Relaxed structures: Sc2SiGeO7

Biaxial strain was applied to Sc2SiGeO7 in the (001) plane. Positive strain is tensile. Indices refer to the conventional cell of the ordered crystal (Cm). The atoms and the rest of the lattice relaxed, so that the only stress is the imposed one.

Sc2SiGeO7 (Cm), -0.75% biaxial strain in the (001) plane, relaxed in r2SCAN:
{"group": "Cm", "cell": {"a": 6.478, "b": 8.534, "c": 4.839, "beta": 102.31}, "sites": [["Ge", "2a", 0.2608, 0.5, 0.5936], ["O", "2a", 0.0128, 0, 0.5244], ["O", "2a", 0.1048, 0.5, 0.2529], ["O", "2a", 0.4112, 0, 0.7035], ["O", "4b", 0.2338, 0.1564, 0.2156], ["O", "4b", 0.2576, 0.3295, 0.7919], ["Sc", "4b", 0.0001, 0.3082, 0], ["Si", "2a", 0.2274, 0, 0.4104]]}

Sc2SiGeO7 (Cm), -0.75% biaxial strain in the (001) plane, relaxed in PBEsol:
{"group": "Cm", "cell": {"a": 6.414, "b": 8.54, "c": 4.851, "beta": 101.99}, "sites": [["Ge", "2a", 0.2538, 0.5, 0.5949], ["O", "2a", 0.0148, 0, 0.5365], ["O", "2a", 0.1056, 0.5, 0.2476], ["O", "2a", 0.4188, 0, 0.6992], ["O", "4b", 0.2325, 0.1569, 0.2141], ["O", "4b", 0.2568, 0.3267, 0.7915], ["Sc", "4b", 0.0006, 0.3075, 0.0002], ["Si", "2a", 0.2272, 0, 0.4102]]}

Sc2SiGeO7 (Cm), -1.5% biaxial strain in the (001) plane, relaxed in r2SCAN:
{"group": "Cm", "cell": {"a": 6.429, "b": 8.47, "c": 4.868, "beta": 101.94}, "sites": [["Ge", "2a", 0.2566, 0.5, 0.5923], ["O", "2a", 0.0136, 0, 0.5309], ["O", "2a", 0.1069, 0.5, 0.2506], ["O", "2a", 0.4142, 0, 0.7005], ["O", "4b", 0.2338, 0.1569, 0.217], ["O", "4b", 0.2565, 0.3279, 0.7897], ["Sc", "4b", 0.0002, 0.3073, 0], ["Si", "2a", 0.2275, 0, 0.4123]]}

Sc2SiGeO7 (Cm), -2.25% biaxial strain in the (001) plane, relaxed in r2SCAN:
{"group": "Cm", "cell": {"a": 6.38, "b": 8.406, "c": 4.897, "beta": 101.55}, "sites": [["Ge", "2a", 0.252, 0.5, 0.591], ["O", "2a", 0.0143, 0, 0.5375], ["O", "2a", 0.1094, 0.5, 0.2481], ["O", "2a", 0.4174, 0, 0.6971], ["O", "4b", 0.2338, 0.1573, 0.2185], ["O", "4b", 0.2555, 0.3261, 0.7876], ["Sc", "4b", 0.0005, 0.3064, 0], ["Si", "2a", 0.2274, 0, 0.4141]]}

Sc2SiGeO7 (Cm), -2.25% biaxial strain in the (001) plane, relaxed in PBEsol:
{"group": "Cm", "cell": {"a": 6.317, "b": 8.411, "c": 4.913, "beta": 101.25}, "sites": [["Ge", "2a", 0.2545, 0, 0.4078], ["O", "2a", 0.0763, 0.5, 0.3068], ["O", "2a", 0.3898, 0, 0.7564], ["O", "2a", 0.4841, 0.5, 0.4525], ["O", "4b", 0.2449, 0.1766, 0.2128], ["O", "4b", 0.2673, 0.3422, 0.7828], ["Sc", "4b", 0.4989, 0.1942, 0.9994], ["Si", "2a", 0.273, 0.5, 0.5865]]}

Sc2SiGeO7 (Cm), -2.25% biaxial strain in the (001) plane, other dimensions held, relaxed in r2SCAN:
{"group": "Cm", "cell": {"a": 6.38, "b": 8.406, "c": 4.804, "beta": 102.4}, "sites": [["Ge", "2a", 0.2454, 0, 0.4066], ["O", "2a", 0.0813, 0.5, 0.2991], ["O", "2a", 0.3907, 0, 0.7544], ["O", "2a", 0.4839, 0.5, 0.4583], ["O", "4b", 0.2465, 0.1752, 0.2154], ["O", "4b", 0.266, 0.3427, 0.7818], ["Sc", "4b", 0.0002, 0.3064, 0.0006], ["Si", "2a", 0.2733, 0.5, 0.5859]]}

Sc2SiGeO7 (Cm), -2.25% biaxial strain in the (001) plane, other dimensions held, relaxed in PBEsol:
{"group": "Cm", "cell": {"a": 6.317, "b": 8.411, "c": 4.816, "beta": 102.09}, "sites": [["Ge", "2a", 0.2478, 0.5, 0.5945], ["O", "2a", 0.0183, 0, 0.5546], ["O", "2a", 0.1114, 0.5, 0.2402], ["O", "2a", 0.4254, 0, 0.6971], ["O", "4b", 0.2329, 0.1576, 0.2172], ["O", "4b", 0.2524, 0.3214, 0.7827], ["Sc", "4b", 0.0002, 0.3058, 0.9997], ["Si", "2a", 0.226, 0, 0.4144]]}
